Relaxed structures: Mn6SnGe

In Mn6SnGe, every Sn atom was replaced by Al, Zn, Ga or Pb. Each began in the structure of Mn6SnGe, and the atoms and the lattice relaxed within its symmetry.

Mn6ZnGe (P4/mmm), held on the lattice of Mn6SnGe, spin-polarized, relaxed in PBE (VASP):
{"group": "P4/mmm", "cell": {"a": 5.44, "c": 3.582}, "sites": [["Ge", "1c", 0.5, 0.5, 0], ["Mn", "2f", 0, 0.5, 0], ["Mn", "4k", 0.2531, 0.2531, 0.5], ["Zn", "1a", 0, 0, 0]]}
